Crystal record: Hg4S3Se (I4/mmm)

This crystal was built from Pb4S3Se (I4/mmm) by replacing Pb by Cd, then replacing Cd by Hg.

The geometry is from r2SCAN (our DFT code, 500 eV cutoff) under symmetry constraints. Values from the hybrid HSE06 (our DFT code), PBEsol (our DFT code) and the machine-learned potential PET-MAD-S 1.6 follow a separate relaxation.

Computing times, on virtual CPUs of a shared AMD EPYC server
Method | k-points | One run
r2SCAN (our DFT code) | 10×10×10 | 1.8 min on 1 CPU
PBEsol (our DFT code) | 10×10×10 | 70 s on 1 CPU
MS-PBEl (VASP) | 10×10×10 | not given
r2SCAN+SOC (our DFT code) | 10×10×10 | 62 s on 4 CPUs
HSE06 (our DFT code) | 10×10×10 | 47 s on 16 CPUs
PET-MAD-S 1.6 | n/a | under 1 s on 1 CPU
One run is the wall time to compute the 8-atom cell from scratch, at fixed geometry with those k-points, plus any analysis of its bands, orbitals and charges, which differs between methods.

A machine-learned potential finds that this structure, once disturbed, distorts and gains at least 140 meV per atom. The formation energy's elemental references include the S8 molecule. HSE06 tends to make a metal's bands too wide and its moments too large, so a GGA is often nearer to measurement. The density of states is a broadened average over interpolated bands, and can be 20% or more from the value at the Fermi level itself.

The crystal is tetragonal (I4/mmm). Its primitive cell in fractional coordinates:
a, b, c = 6.809, 6.809, 6.809 Å; α, β, γ = 131.47°, 131.47°, 71.06°
S 0.5 0.5 0
S 0.75 0.25 0.5
S 0.25 0.75 0.5
Se 0 0 0
Hg 0.5 0 0.5
Hg 0 0.5 0.5
Hg 0.2562 0.2562 0
Hg 0.7438 0.7438 0

Property | r2SCAN | HSE06 | PBEsol | PET-MAD-S 1.6
Formation energy (eV/atom) | −0.082 | −0.030 | −0.081 | −0.085
Volume per atom (Å³) | 21.69 | 21.57 | 20.92 | 21.90
Bulk modulus (GPa) | n/a | n/a | 79 | 68
Density of states at E_F (states/eV per atom) | 0.44 | 0.35 | 0.47 | n/a
Shear modulus (GPa) | n/a | n/a | 22 | 17
Debye temperature from elasticity (K) | n/a | n/a | 182 | 162

It has no band gap in r2SCAN. It has none in HSE06 either. MS-PBEl in the program VASP disagrees on the formation energy, giving 0.101 eV/atom.

At 0 K, r2SCAN finds no imaginary vibration at the zone centre, though PET-MAD-S 1.6 finds it unstable, with imaginary vibration in a supercell of 64 atoms (down to 144i cm⁻¹).